Crystal record: Ru7Co3 (P-6m2)

The starting structure is that of Ru (P6_3/mmc), with 3/10 of the Ru replaced by Co in one ordered arrangement.

How was it computed?
Our DFT code relaxed the cell in PBEsol, with our DFT code's soft PAW datasets, plane waves to 420 eV, Gaussian smearing of 0.1 eV. That geometry also served for r2SCAN (Quantum ESPRESSO). A copy was also relaxed with the machine-learned potential MACE-MPA-0 and the hybrid HSE06 (our DFT code).

Computing times, on virtual CPUs of a shared AMD EPYC server
Method | k-points | One run
PBEsol (our DFT code) | 14×14×2 | 1.7 min on 1 CPU
r2SCAN-L (VASP) | 14×14×2 | not given
r2SCAN (Quantum ESPRESSO) | 14×14×2 | not given
HSE06 (our DFT code) | 13×13×2 | 4.4 min on 16 CPUs
MACE-MPA-0 | n/a | under 1 s on 1 CPU
PBEsol+DMFT (w2dynamics) | 14×14×2 | not given
One run is the wall time to compute the 10-atom cell from scratch, at fixed geometry with those k-points, plus any analysis of its bands, orbitals and charges, which differs between methods. DMFT's k-points and times are for primitive cells, which can have fewer atoms, and one run covers its bands and all the iterations of its loop.

HSE06 tends to make a metal's bands too wide and its moments too large, so a GGA is often nearer to measurement. The density of states is a broadened average over interpolated bands, and can be 20% or more from the value at the Fermi level itself. The spins were started parallel, and another order may lie lower.

Where are the atoms?
{"space_group": "P-6m2 (No. 187)", "abc_angstrom": [2.654, 2.654, 20.548], "angles": [90, 90, 120], "sites": [["Co", "1e", 0.6667, 0.3333, 0], ["Co", "2h", 0.3333, 0.6667, 0.2985], ["Ru", "2h", 0.3333, 0.6667, 0.0981], ["Ru", "2i", 0.6667, 0.3333, 0.2004], ["Ru", "2i", 0.6667, 0.3333, 0.3969], ["Ru", "1d", 0.3333, 0.6667, 0.5]]}

What is known of its stability?
At 0 K, PBEsol finds no imaginary vibration at the zone centre. In PBEsol it is unstable against its elements.

What does the calculation predict?
Property | Method and value
Formation energy (eV/atom) | PBEsol gives 0.090, MACE-MPA-0 gives 0.094
Bulk modulus (GPa) | PBEsol gives 304, MACE-MPA-0 gives 280
Density of states within 0.4 eV of E_F (states/eV per atom) | PBEsol gives 1.01, r2SCAN gives 0.88, HSE06 gives 0.64
Shear modulus (GPa) | PBEsol gives 170, MACE-MPA-0 gives 166